Relaxed structures: FeCo3Pt

In FeCo3Pt, every Pt atom was replaced by Ni or Pd. Each began in the structure of FeCo3Pt, and the atoms and the lattice relaxed within its symmetry.

FeCo3Ni (P21/m), spin-polarized, relaxed in PBEsol:
{"group": "P2_1/m", "cell": {"a": 5.509, "b": 3.483, "c": 5.512, "beta": 90.22}, "sites": [["Co", "2e", 0.2535, 0.75, 0.2518], ["Co", "2e", 0.3516, 0.25, 0.5438], ["Co", "2e", 0.4487, 0.75, 0.8481], ["Fe", "2e", 0.1561, 0.25, 0.946], ["Ni", "2e", 0.0492, 0.75, 0.6472]]}

FeCo3Pd (P21/m), spin-polarized, relaxed in PBEsol:
{"group": "P2_1/m", "cell": {"a": 5.66, "b": 3.586, "c": 5.693, "beta": 90.5}, "sites": [["Co", "2e", 0.2654, 0.25, 0.7567], ["Co", "2e", 0.3669, 0.75, 0.4571], ["Co", "2e", 0.4562, 0.25, 0.1496], ["Fe", "2e", 0.1709, 0.75, 0.0495], ["Pd", "2e", 0.0529, 0.25, 0.3407]]}

FeCo3Ni (P21/m), held on the lattice of FeCo3Pt, spin-polarized, relaxed in r2SCAN:
{"group": "P2_1/m", "cell": {"a": 5.759, "b": 3.63, "c": 5.786, "beta": 91.05}, "sites": [["Co", "2e", 0.2565, 0.25, 0.7452], ["Co", "2e", 0.3483, 0.75, 0.4591], ["Co", "2e", 0.4437, 0.25, 0.1597], ["Fe", "2e", 0.1582, 0.75, 0.0548], ["Ni", "2e", 0.0472, 0.25, 0.3559]]}

FeCo3Ni (P21/m), held on the lattice of FeCo3Pt, spin-polarized, relaxed in PBEsol:
{"group": "P2_1/m", "cell": {"a": 5.676, "b": 3.597, "c": 5.714, "beta": 90.71}, "sites": [["Co", "2e", 0.2561, 0.25, 0.7463], ["Co", "2e", 0.3524, 0.75, 0.4581], ["Co", "2e", 0.4478, 0.25, 0.1524], ["Fe", "2e", 0.1581, 0.75, 0.0546], ["Ni", "2e", 0.0488, 0.25, 0.3535]]}
